RuCuCoAl3 (P4mm)

RuCuCoAl3 was derived from RuIrCoAl3 (P4mm; itself made from RuAl by substitution) by replacing Ir by Cu.

We optimised the atoms and lattice with plane-wave PBEsol in GPAW, keeping the symmetry. We then ran rSCAN (VASP) on the result. For comparison we relaxed it with the machine-learned potential SevenNet-0 and LDA (VASP).

Computing times, on virtual CPUs of a shared Intel Xeon server
Method | k-points | One run
PBEsol (GPAW) | 14×14×5 | 4.1 min on 8 CPUs
LDA (VASP) | 14×14×5 | not given
rSCAN (VASP) | 14×14×5 | not given
SevenNet-0 | n/a | under 1 s on 1 CPU
One run is the wall time to compute the 6-atom cell from scratch, at fixed geometry with those k-points, plus any analysis of its bands, orbitals and charges, which differs between methods.

The density of states is a broadened average over interpolated bands, and can be 20% or more from the value at the Fermi level itself. Bulk RuCuCoAl3 was computed with parallel spins. At its relaxed geometry under PBEsol, one antiparallel start ends within 15 meV per magnetic atom, so the true order is left open.

data_RuCuCoAl3
_symmetry_space_group_name_H-M 'P4mm'
_symmetry_Int_Tables_number 99
_cell_length_a 2.972
_cell_length_b 2.972
_cell_length_c 8.541
_cell_angle_alpha 90
_cell_angle_beta 90
_cell_angle_gamma 90
loop_
_atom_site_label
_atom_site_fract_x
_atom_site_fract_y
_atom_site_fract_z
Al1 0 0 0.9954
Al2 0 0 0.6619
Al3 0 0 0.3438
Co1 0.5 0.5 0.4937
Ru1 0.5 0.5 0.8335
Cu1 0.5 0.5 0.1717

At 0 K, SevenNet-0 finds no imaginary vibration in a supercell of 24 atoms.

Property | Method and value
Formation energy (eV/atom) | PBEsol gives −0.498, SevenNet-0 gives −0.559, LDA gives −0.532
Spin moment per atom (μB) | PBEsol gives 0.06, rSCAN gives 0.11, LDA gives 0.02
Volume per atom (Å³) | PBEsol gives 12.57, SevenNet-0 gives 12.91, LDA gives 12.22
Bulk modulus (GPa) | SevenNet-0 gives 143
Density of states at E_F (states/eV per atom) | PBEsol gives 0.45, rSCAN gives 0.35, LDA gives 0.50

It has no band gap in PBEsol, and the states at the Fermi level are mainly Co d and Ru d.